Monoclinic HgSbO2F from first principles

HgSbO2F was built from CdSbO2F (P21/m) by replacing Cd by Hg.

How was it computed?
The geometry is from rVV10 (our DFT code, 420 eV cutoff) under symmetry constraints. Single-point runs followed with the hybrid HSE06 (our DFT code), the hybrid DD-r2SCANH+SOC (our DFT code) and MS-PBEl (VASP).

Computing times, on virtual CPUs of a shared AMD EPYC server
Method | k-points | One run
rVV10 (our DFT code) | 5×6×3 | 31 s on 1 CPU
MS-PBEl (VASP) | 5×6×3 | not given
r2SCAN+rVV10 (VASP) | 5×6×3 | not given
HSE06 (our DFT code) | 3×3×2 | 39 s on 1 CPU
DD-r2SCANH+SOC (our DFT code) | 3×3×2 | 3.9 min on 2 CPUs
One run is the wall time to compute the 10-atom cell from scratch, at fixed geometry with those k-points, plus any analysis of its bands, orbitals and charges, which differs between methods. One run of DD-r2SCANH+SOC (our DFT code) leaves out the run for its permittivity.

DD-r2SCANH is a dielectric-dependent global hybrid on r2SCAN, whose share of exact exchange is 1/ε∞. By the cell's electronic permittivity in r2SCAN, 1/ε∞ is 20.7%. MS-PBEl is a meta-GGA “made simple”, meant for molecules on metals. MS-PBEl typically makes a semiconductor's gap 0.7 eV too narrow. The geometry comes from the rVV10 functional, which tends to make lattice constants too large, by up to about 3%.

Where are the atoms?
Monoclinic, P21/m (No. 11), with a = 5.502 Å, b = 4.134 Å, c = 7.398 Å, β = 100.1°
O 2e (0.068, 1/4, 0.927), 2e (0.014, 1/4, 0.344)
F 2e (0.437, 1/4, 0.683)
Hg 2e (0.221, 3/4, 0.431)
Sb 2e (0.798, 1/4, 0.093)

Hg has 3 F at 2.20 to 2.89 and 3 O at 2.27 to 2.39 Å; Sb has 4 O at 2.03 to 2.21 Å.

What does the calculation predict?
Band gap (eV): rVV10 gives 1.18, HSE06 gives 2.07, DD-r2SCANH+SOC gives 2.65, MS-PBEl gives 1.28
Formation energy (eV/atom): rVV10 gives −1.268
Volume per atom (Å³): rVV10 gives 16.56
Bulk modulus (GPa): rVV10 gives 46
Harmonic-mean electron mass (m_e): rVV10 gives 1.118, MS-PBEl gives 1.025
Harmonic-mean hole mass (m_e): rVV10 gives 1.15, MS-PBEl gives 1.11
Shear modulus (GPa): rVV10 gives 15
Highest TO phonon at Γ (cm⁻¹): rVV10 gives 575

In rVV10 the gap is direct; the valence edge is mainly O p, Sb p and Sb s. Local-orbital LDA in the program SIESTA disagrees on the volume per atom, giving 14.54 Å³.

What is known of its stability?
At 0 K, rVV10 finds no imaginary vibration at the zone centre.